Relaxed structures: Pb4SSe2Te

One point defect at a time was put into Pb4SSe2Te: Se-on-S antisite; Pb-on-Te antisite; Te-on-Pb antisite (next to 1 S, 3 Se and 2 Te). The perfect cell has 32 atoms. Its lattice was held, and the atoms relaxed.

Pb4SSe2Te (P2/m), relaxed in LDA (CP2K):
{"group": "P2/m", "cell": {"a": 7.406, "b": 4.272, "c": 7.414, "beta": 109.58}, "sites": [["Pb", "2m", 0.2616, 0, 0.751], ["Pb", "2n", 0.2649, 0.5, 0.2575], ["S", "1e", 0.5, 0.5, 0], ["Se", "1f", 0, 0.5, 0.5], ["Se", "1g", 0.5, 0, 0.5], ["Te", "1a", 0, 0, 0]]}

A neutral Se-on-S antisite in Pb4SSe2Te (P2/m), 32-atom cell, relaxed in r2SCAN (our DFT code):
{"group": "C2/m", "cell": {"a": 15.248, "b": 8.805, "c": 14.581, "beta": 99.95}, "sites": [["Pb", "4i", 0.0596, 0, 0.38], ["Pb", "4i", 0.0658, 0.5, 0.3847], ["Pb", "4i", 0.1854, 0.5, 0.1164], ["Pb", "4i", 0.1917, 0, 0.121], ["Pb", "8j", 0.0659, 0.2529, 0.8779], ["Pb", "8j", 0.1855, 0.2495, 0.6187], ["S", "2b", 0, 0.5, 0], ["S", "4i", 0.2494, 0.5, 0.4998], ["Se", "2a", 0, 0, 0], ["Se", "4e", 0.25, 0.25, 0], ["Se", "4h", 0, 0.2492, 0.5], ["Se", "4i", 0.1245, 0.5, 0.7468], ["Se", "4i", 0.1251, 0, 0.7493], ["Te", "8j", 0.1251, 0.2505, 0.2502]]}

A neutral Se-on-S antisite in Pb4SSe2Te (P2/m), 32-atom cell, relaxed in PBEsol (our DFT code):
{"group": "C2/m", "cell": {"a": 15.054, "b": 8.687, "c": 14.396, "beta": 99.93}, "sites": [["Pb", "4i", 0.0614, 0, 0.8813], ["Pb", "4i", 0.0647, 0.5, 0.8843], ["Pb", "4i", 0.1866, 0.5, 0.6169], ["Pb", "4i", 0.1916, 0, 0.6206], ["Pb", "8j", 0.0659, 0.2541, 0.3784], ["Pb", "8j", 0.1855, 0.2485, 0.1184], ["S", "2d", 0, 0.5, 0.5], ["S", "4i", 0.2497, 0, 0.9997], ["Se", "2c", 0, 0, 0.5], ["Se", "4f", 0.25, 0.25, 0.5], ["Se", "4g", 0, 0.2493, 0], ["Se", "4i", 0.1241, 0.5, 0.2461], ["Se", "4i", 0.1253, 0, 0.2496], ["Te", "8j", 0.125, 0.2504, 0.7501]]}

A neutral Se-on-S antisite in Pb4SSe2Te (P2/m), 32-atom cell, relaxed in r2SCAN+rVV10 (our DFT code):
{"group": "C2/m", "cell": {"a": 15.157, "b": 8.752, "c": 14.49, "beta": 99.96}, "sites": [["Pb", "4i", 0.0603, 0, 0.8806], ["Pb", "4i", 0.0653, 0.5, 0.8846], ["Pb", "4i", 0.186, 0.5, 0.6166], ["Pb", "4i", 0.1917, 0, 0.6208], ["Pb", "8j", 0.0659, 0.2534, 0.3781], ["Pb", "8j", 0.1855, 0.2492, 0.1185], ["S", "2d", 0, 0.5, 0.5], ["S", "4i", 0.2498, 0.5, 0.0003], ["Se", "2c", 0, 0, 0.5], ["Se", "4f", 0.25, 0.25, 0.5], ["Se", "4g", 0, 0.2493, 0], ["Se", "4i", 0.1243, 0.5, 0.2463], ["Se", "4i", 0.1252, 0, 0.2496], ["Te", "8j", 0.1251, 0.2505, 0.7501]]}

A neutral Se-on-S antisite in Pb4SSe2Te (P2/m), 32-atom cell, relaxed in LDA (CP2K):
{"group": "C2/m", "cell": {"a": 14.828, "b": 8.545, "c": 14.17, "beta": 99.96}, "sites": [["Pb", "4i", 0.0613, 0, 0.8814], ["Pb", "4i", 0.0643, 0.5, 0.8841], ["Pb", "4i", 0.1869, 0.5, 0.6171], ["Pb", "4i", 0.1915, 0, 0.6205], ["Pb", "8j", 0.0659, 0.254, 0.3784], ["Pb", "8j", 0.1853, 0.2485, 0.1184], ["S", "2d", 0, 0.5, 0.5], ["S", "4i", 0.2499, 0, 0.9999], ["Se", "2c", 0, 0, 0.5], ["Se", "4f", 0.25, 0.25, 0.5], ["Se", "4g", 0, 0.2493, 0], ["Se", "4i", 0.1242, 0.5, 0.2463], ["Se", "4i", 0.1251, 0, 0.2495], ["Te", "8j", 0.1251, 0.2504, 0.7501]]}

A neutral Pb-on-Te antisite in Pb4SSe2Te (P2/m), 32-atom cell, spin-polarized, relaxed in r2SCAN (our DFT code):
{"group": "C2/m", "cell": {"a": 15.248, "b": 8.805, "c": 14.581, "beta": 99.95}, "sites": [["Pb", "2a", 0, 0, 0], ["Pb", "4i", 0.0596, 0, 0.3719], ["Pb", "4i", 0.0607, 0.5, 0.3678], ["Pb", "4i", 0.1892, 0.5, 0.1288], ["Pb", "4i", 0.1894, 0, 0.1306], ["Pb", "8j", 0.0612, 0.244, 0.8661], ["Pb", "8j", 0.1884, 0.2514, 0.6327], ["S", "8j", 0.1257, 0.2519, 0.2514], ["Se", "4e", 0.25, 0.25, 0], ["Se", "4h", 0, 0.2491, 0.5], ["Se", "4i", 0.1256, 0, 0.7476], ["Se", "4i", 0.1267, 0.5, 0.7516], ["Te", "2b", 0, 0.5, 0], ["Te", "4i", 0.2492, 0.5, 0.499]]}

A neutral Pb-on-Te antisite in Pb4SSe2Te (P2/m), 32-atom cell, spin-polarized, relaxed in PBEsol (our DFT code) (doubtful):
{"group": "C2/m", "cell": {"a": 15.054, "b": 8.687, "c": 14.396, "beta": 99.93}, "sites": [["Pb", "2a", 0, 0, 0], ["Pb", "4i", 0.0595, 0.5, 0.3679], ["Pb", "4i", 0.0603, 0, 0.3703], ["Pb", "4i", 0.188, 0, 0.1307], ["Pb", "4i", 0.1899, 0.5, 0.1304], ["Pb", "8j", 0.0618, 0.2459, 0.8683], ["Pb", "8j", 0.1878, 0.2518, 0.633], ["S", "8j", 0.126, 0.2506, 0.2517], ["Se", "4e", 0.25, 0.25, 0], ["Se", "4h", 0, 0.2506, 0.5], ["Se", "4i", 0.1256, 0, 0.7481], ["Se", "4i", 0.1266, 0.5, 0.753], ["Te", "2b", 0, 0.5, 0], ["Te", "4i", 0.2494, 0.5, 0.4985]]}

A neutral Pb-on-Te antisite in Pb4SSe2Te (P2/m), 32-atom cell, spin-polarized, relaxed in r2SCAN+rVV10 (our DFT code):
{"group": "C2/m", "cell": {"a": 15.157, "b": 8.752, "c": 14.49, "beta": 99.96}, "sites": [["Pb", "2a", 0, 0, 0], ["Pb", "4i", 0.0601, 0.5, 0.3671], ["Pb", "4i", 0.0601, 0, 0.3716], ["Pb", "4i", 0.189, 0.5, 0.1299], ["Pb", "4i", 0.1893, 0, 0.1295], ["Pb", "8j", 0.0615, 0.2437, 0.8668], ["Pb", "8j", 0.188, 0.2518, 0.6327], ["S", "8j", 0.1258, 0.2519, 0.2515], ["Se", "4e", 0.25, 0.25, 0], ["Se", "4h", 0, 0.2492, 0.5], ["Se", "4i", 0.1253, 0, 0.7475], ["Se", "4i", 0.1275, 0.5, 0.7525], ["Te", "2b", 0, 0.5, 0], ["Te", "4i", 0.2487, 0.5, 0.4985]]}

A neutral Pb-on-Te antisite in Pb4SSe2Te (P2/m), 32-atom cell, spin-polarized, relaxed in LDA (CP2K) (doubtful):
{"group": "C2/m", "cell": {"a": 14.828, "b": 8.545, "c": 14.17, "beta": 99.96}, "sites": [["Pb", "2a", 0, 0, 0], ["Pb", "4i", 0.0592, 0.5, 0.3662], ["Pb", "4i", 0.0599, 0, 0.3717], ["Pb", "4i", 0.1873, 0, 0.1264], ["Pb", "4i", 0.1892, 0.5, 0.1337], ["Pb", "8j", 0.0634, 0.2436, 0.8743], ["Pb", "8j", 0.1883, 0.2518, 0.6342], ["S", "8j", 0.1257, 0.2519, 0.2512], ["Se", "4e", 0.25, 0.25, 0], ["Se", "4h", 0, 0.2497, 0.5], ["Se", "4i", 0.1248, 0, 0.7486], ["Se", "4i", 0.128, 0.5, 0.7522], ["Te", "2b", 0, 0.5, 0], ["Te", "4i", 0.2485, 0.5, 0.4988]]}

A neutral Te-on-Pb antisite (next to 1 S, 3 Se and 2 Te) in Pb4SSe2Te (P2/m), 32-atom cell, relaxed in r2SCAN (our DFT code):
32
Lattice="0 8.8052 0 7.6239 -4.4026 -0.0042 -2.5267 0 -14.3603" pbc="T T T"
Se 1.341 -2.201 -14.302
Te -2.374 0.129 -14.174
Te -2.374 4.274 -14.174
Pb 2.421 -0.014 -12.642
Pb 2.421 4.417 -12.642
Te -1.208 2.201 -12.463
Pb -1.246 6.604 -12.372
Se -0.009 0.1 -10.775
Se -0.009 4.303 -10.775
S 3.936 2.201 -10.714
S 3.458 -2.201 -10.56
Pb 4.93 -0.063 -9.257
Pb 4.93 4.466 -9.257
Pb 1.19 6.604 -9.083
Pb 1.169 2.201 -9.009
Se -1.165 2.201 -7.152
Te 2.574 -0.031 -7.147
Te 2.574 4.433 -7.147
Se 6.262 2.201 -7.037
Pb -0.112 -0.005 -5.445
Pb -0.112 4.408 -5.445
Pb 3.875 2.201 -5.335
Pb 3.768 -2.201 -5.218
S 1.527 6.604 -3.57
Se 5.182 0.032 -3.516
S 1.283 2.201 -3.465
Se 5.182 4.371 -3.516
Pb 2.533 0.049 -1.98
Pb 2.533 4.354 -1.98
Pb 6.402 -2.201 -1.918
Pb 6.363 2.201 -1.92
Se 4.157 2.201 -0.198

A neutral Te-on-Pb antisite (next to 1 S, 3 Se and 2 Te) in Pb4SSe2Te (P2/m), 32-atom cell, relaxed in PBEsol (our DFT code):
32
Lattice="0 8.6875 0 7.5272 -4.3437 -0.0052 -2.4927 0 -14.1784" pbc="T T T"
Se 1.297 -2.172 -14.154
Te -2.359 0.12 -14.025
Te -2.359 4.224 -14.025
Pb 2.43 -0.003 -12.437
Pb 2.43 4.347 -12.437
Te -1.171 2.172 -12.26
Pb -1.207 6.516 -12.259
Se -0.013 0.112 -10.657
Se -0.013 4.232 -10.657
S 3.827 2.172 -10.602
S 3.456 -2.172 -10.463
Pb 4.914 -0.055 -9.092
Pb 4.914 4.398 -9.092
Pb 1.173 6.516 -8.971
Pb 1.226 2.172 -8.903
Te 2.531 -0.045 -7.069
Se -1.192 2.172 -7.074
Te 2.531 4.389 -7.069
Se 6.174 2.172 -7.01
Pb -0.088 -0.017 -5.34
Pb -0.088 4.36 -5.34
Pb 3.805 2.172 -5.243
Pb 3.775 -2.172 -5.15
Se 5.099 0.04 -3.482
S 1.252 2.172 -3.488
Se 5.099 4.304 -3.482
S 1.431 6.516 -3.546
Pb 6.306 -2.172 -1.896
Pb 2.508 0.035 -1.944
Pb 2.508 4.309 -1.944
Pb 6.31 2.172 -1.835
Se 4.028 2.172 -0.163

A neutral Te-on-Pb antisite (next to 1 S, 3 Se and 2 Te) in Pb4SSe2Te (P2/m), 32-atom cell, relaxed in r2SCAN+rVV10 (our DFT code):
32
Lattice="0 8.7516 0 7.5785 -4.3758 -0.0036 -2.5127 0 -14.27" pbc="T T T"
Se 1.31 -2.188 -14.223
Te -2.37 0.122 -14.095
Te -2.37 4.254 -14.095
Pb 2.422 -0.002 -12.537
Pb 2.422 4.378 -12.537
Te -1.195 2.188 -12.365
Pb -1.213 6.564 -12.321
Se -0.012 0.102 -10.712
S 3.873 2.188 -10.656
Se -0.012 4.274 -10.712
S 3.43 -2.188 -10.504
Pb 4.916 -0.063 -9.18
Pb 4.916 4.439 -9.18
Pb 1.203 2.188 -8.965
Pb 1.167 6.564 -9.014
Te 2.553 -0.034 -7.105
Se -1.177 2.188 -7.118
Te 2.553 4.41 -7.105
Se 6.207 2.188 -7.019
Pb -0.102 -0.007 -5.397
Pb -0.102 4.383 -5.397
Pb 3.84 2.188 -5.283
Pb 3.777 -2.188 -5.191
S 1.493 6.564 -3.564
Se 5.145 0.033 -3.496
S 1.26 2.188 -3.474
Se 5.145 4.343 -3.496
Pb 2.526 0.038 -1.956
Pb 2.526 4.337 -1.956
Pb 6.366 -2.188 -1.907
Pb 6.348 2.188 -1.89
Se 4.116 2.188 -0.197

A neutral Te-on-Pb antisite (next to 1 S, 3 Se and 2 Te) in Pb4SSe2Te (P2/m), 32-atom cell, relaxed in LDA (CP2K):
32
Lattice="0 8.5445 0 7.4141 -4.2723 -0.0038 -2.4577 0 -13.9549" pbc="T T T"
Se 1.284 -2.136 -13.92
Te -2.337 0.076 -13.828
Te -2.337 4.196 -13.828
Pb 2.385 -0.005 -12.253
Pb 2.385 4.278 -12.253
Te -1.167 2.136 -12.072
Pb -1.184 6.408 -12.068
Se 0.007 0.08 -10.457
Se 0.007 4.192 -10.457
S 3.775 2.136 -10.422
S 3.433 -2.136 -10.291
Pb 4.843 -0.032 -8.944
Pb 4.843 4.304 -8.944
Pb 1.191 2.136 -8.76
Pb 1.195 6.408 -8.84
Te 2.498 -0.031 -6.942
Se -1.174 2.136 -6.948
Se 6.099 2.136 -6.892
Te 2.498 4.303 -6.942
Pb -0.097 -0.006 -5.264
Pb -0.097 4.278 -5.264
Pb 3.769 2.136 -5.174
Pb 3.696 -2.136 -5.068
S 1.406 6.408 -3.478
Se 5.022 0.023 -3.425
S 1.239 2.136 -3.429
Se 5.022 4.249 -3.425
Pb 6.209 -2.136 -1.875
Pb 2.453 0.027 -1.935
Pb 2.453 4.245 -1.935
Pb 6.162 2.136 -1.81
Se 3.947 2.136 -0.145
